Relaxed structures: CuAl2O4

The amount of Cl in CuAl2O4 was varied, by putting it in place of one O atom in cells of 56 and 14 atoms. In each cell the atoms and the lattice relaxed.

Cl substituting for O in CuAl2O4 (Fd-3m), 3.12% Cl, spin-polarized, relaxed in r2SCAN:
{"group": "R3m", "cell": {"a": 11.638, "c": 13.745}, "sites": [["Al", "3a", 0, 0, 0.8736], ["Al", "9b", 0.0897, 0.1793, 0.0323], ["Al", "9b", 0.1648, 0.0824, 0.7067], ["Al", "9b", 0.1668, 0.3335, 0.2072], ["Al", "18c", 0.0026, 0.2524, 0.3754], ["Cl", "3a", 0, 0, 0.1422], ["Cu", "3a", 0, 0, 0.3075], ["Cu", "3a", 0, 0, 0.4923], ["Cu", "9b", 0.0017, 0.5008, 0.2513], ["Cu", "9b", 0.1674, 0.3347, 0.8274], ["O", "3a", 0, 0, 0.6347], ["O", "9b", 0.0728, 0.1456, 0.7859], ["O", "9b", 0.0962, 0.1924, 0.3004], ["O", "9b", 0.1443, 0.0721, 0.9649], ["O", "9b", 0.1681, 0.3362, 0.4481], ["O", "9b", 0.1689, 0.3379, 0.965], ["O", "9b", 0.1888, 0.0944, 0.4514], ["O", "18c", 0.0223, 0.2623, 0.1164], ["O", "18c", 0.0941, 0.4066, 0.2961]]}

Cl substituting for O in CuAl2O4 (Fd-3m), 3.12% Cl, spin-polarized, relaxed in PBEsol:
{"group": "R3m", "cell": {"a": 11.579, "c": 13.884}, "sites": [["Al", "3a", 0, 0, 0.874], ["Al", "9b", 0.0901, 0.1803, 0.0319], ["Al", "9b", 0.1658, 0.0829, 0.7073], ["Al", "9b", 0.1669, 0.3338, 0.2073], ["Al", "18c", 0.0025, 0.2521, 0.3754], ["Cl", "3a", 0, 0, 0.1408], ["Cu", "3a", 0, 0, 0.303], ["Cu", "3a", 0, 0, 0.4943], ["Cu", "9b", 0.0015, 0.5008, 0.2534], ["Cu", "9b", 0.1671, 0.3343, 0.8245], ["O", "3a", 0, 0, 0.6361], ["O", "9b", 0.0732, 0.1463, 0.7862], ["O", "9b", 0.0958, 0.1915, 0.2993], ["O", "9b", 0.145, 0.0725, 0.9648], ["O", "9b", 0.1681, 0.3362, 0.4464], ["O", "9b", 0.1698, 0.3397, 0.9669], ["O", "9b", 0.1868, 0.0934, 0.4525], ["O", "18c", 0.0214, 0.2619, 0.1172], ["O", "18c", 0.0939, 0.4075, 0.2958]]}

Cl substituting for O in CuAl2O4 (Fd-3m), 3.12% Cl, spin-polarized, relaxed in HSE06:
{"group": "R3m", "cell": {"a": 11.627, "c": 13.776}, "sites": [["Al", "3a", 0, 0, 0.8739], ["Al", "9b", 0.0895, 0.179, 0.033], ["Al", "9b", 0.1644, 0.0822, 0.7064], ["Al", "9b", 0.1669, 0.3337, 0.2074], ["Al", "18c", 0.0028, 0.2522, 0.3751], ["Cl", "3a", 0, 0, 0.1422], ["Cu", "3a", 0, 0, 0.3102], ["Cu", "3a", 0, 0, 0.4912], ["Cu", "9b", 0.0016, 0.5008, 0.2495], ["Cu", "9b", 0.1674, 0.3348, 0.8292], ["O", "3a", 0, 0, 0.6353], ["O", "9b", 0.073, 0.146, 0.7865], ["O", "9b", 0.0973, 0.1946, 0.3], ["O", "9b", 0.1446, 0.0723, 0.9649], ["O", "9b", 0.1682, 0.3363, 0.9647], ["O", "9b", 0.1685, 0.337, 0.4479], ["O", "9b", 0.1905, 0.0953, 0.4512], ["O", "18c", 0.0216, 0.2618, 0.1162], ["O", "18c", 0.094, 0.4076, 0.2962]]}

Cl substituting for O in CuAl2O4 (Fd-3m), 12.5% Cl, spin-polarized, relaxed in r2SCAN:
14
Lattice="4.2188 -4.2188 0 4.0619 4.0619 -0.1569 -0.1569 4.0619 4.0619" pbc="T T T"
Cu 4.315 0.096 0.096
O 7.373 0.693 0.693
O 4.912 3.154 0.693
Al 1.031 1.031 1.031
Al 3.07 3.07 1.093
O 5.388 -1.268 1.169
O 2.951 1.169 1.169
Cu 5.697 1.478 1.478
Cl 6.98 2.761 2.761
O 5.231 5.231 2.794
O 2.993 2.993 2.993
Al 3.07 1.093 3.07
Al 1.093 3.07 3.07
O 4.912 0.693 3.154

Cl substituting for O in CuAl2O4 (Fd-3m), 12.5% Cl, spin-polarized, relaxed in PBEsol:
14
Lattice="4.2126 -4.2126 0 4.067 4.067 -0.1456 -0.1456 4.067 4.067" pbc="T T T"
Cu 4.317 0.105 0.105
O 7.371 0.708 0.708
O 4.921 3.158 0.708
Al 1.032 1.032 1.032
Al 3.074 3.074 1.099
O 5.379 -1.257 1.167
O 2.956 1.167 1.167
Cu 5.715 1.502 1.502
Cl 6.989 2.776 2.776
O 5.234 5.234 2.81
O 3 3 3
Al 3.074 1.099 3.074
Al 1.099 3.074 3.074
O 4.921 0.708 3.158

Cl substituting for O in CuAl2O4 (Fd-3m), 12.5% Cl, spin-polarized, relaxed in HSE06:
14
Lattice="4.2178 -4.2178 0 4.0616 4.0616 -0.1561 -0.1561 4.0616 4.0616" pbc="T T T"
Cu 4.311 0.093 0.093
O 7.373 0.693 0.693
O 4.911 3.155 0.693
Al 1.03 1.03 1.03
Al 3.07 3.07 1.093
O 5.388 -1.267 1.171
O 2.951 1.171 1.171
Cu 5.69 1.473 1.473
Cl 6.984 2.766 2.766
O 5.232 5.232 2.795
O 2.994 2.994 2.994
Al 3.07 1.093 3.07
Al 1.093 3.07 3.07
O 4.911 0.693 3.155
